Relaxed structures: TeS3

Films of TeS3 with (111) faces were cut to different thicknesses. Each has the bulk's composition, and bare surfaces. The in-plane lattice was held at the bulk's, and all atoms relaxed.

The (111) surface of TeS3 (Im-3m), 4.8 Å film, relaxed in PBE (VASP):
12
Lattice="7.805 0 0 -3.9025 6.7593 0 0 0 16.1864" pbc="T T F"
Te 0 4.506 6.393
S 2.139 1.235 6.835
S 5.666 1.235 6.835
S 3.902 4.289 6.835
Te 0 0 8.093
S 3.902 0 8.093
S -1.951 3.38 8.093
S 1.951 3.38 8.093
S 0 2.47 9.352
S -1.763 5.524 9.352
S 1.763 5.524 9.352
Te 3.902 2.253 9.793

The (111) surface of TeS3 (Im-3m), 6.4 Å film, relaxed in PBE (VASP):
16
Lattice="7.805 0 0 -3.9025 6.7593 0 0 0 17.7796" pbc="T T F"
S 1.87 1.08 6.424
S 5.935 1.08 6.424
Te 0 4.506 6.423
S 3.902 4.6 6.424
Te 0 0 7.423
S -1.654 3.551 8.28
S 1.654 3.551 8.28
S 0 6.416 8.28
S 0 2.596 9.499
S -1.654 5.461 9.499
S 1.654 5.461 9.499
Te 3.902 2.253 10.356
S 2.032 1.173 11.356
S 5.773 1.173 11.356
S 3.902 4.412 11.356
Te 0 4.506 11.356

The (111) surface of TeS3 (Im-3m), 8.0 Å film, relaxed in PBE (VASP):
20
Lattice="7.805 0 0 -3.9025 6.7593 0 0 0 19.3727" pbc="T T F"
S 1.87 1.08 6.336
S 5.935 1.08 6.336
S 3.902 4.6 6.336
Te 0 4.506 6.844
Te 0 0 7.279
S -1.764 3.488 8.392
S 1.764 3.488 8.392
S 0 6.543 8.392
S 0 2.253 9.686
Te 3.902 2.253 9.686
S -1.951 5.633 9.686
S 1.951 5.633 9.686
S 1.764 1.019 10.981
S 6.041 1.019 10.981
S 3.902 4.722 10.981
Te 0 4.506 12.094
Te 0 0 12.529
S -1.87 3.426 13.037
S 1.87 3.426 13.037
S 0 6.666 13.037

The (111) surface of TeS3 (Im-3m), 9.6 Å film, relaxed in PBE (VASP):
24
Lattice="7.805 0 0 -3.9025 6.7593 0 0 0 20.9659" pbc="T T F"
Te 0 4.506 5.699
S 2.281 1.317 6.298
S 5.524 1.317 6.298
S 3.902 4.126 6.298
S 3.902 0.301 7.393
S 2.212 3.229 7.393
S 5.593 3.229 7.393
Te 0 0 7.999
S 0 2.224 8.984
S -1.976 5.647 8.984
S 1.976 5.647 8.984
Te 3.902 2.253 9.324
Te 0 4.506 11.642
S 1.926 1.112 11.982
S 5.879 1.112 11.982
S 3.902 4.535 11.982
Te 0 0 12.966
S -1.69 3.53 13.573
S 1.69 3.53 13.573
S 0 6.458 13.573
S 0 2.633 14.668
S -1.622 5.443 14.668
S 1.622 5.443 14.668
Te 3.902 2.253 15.266
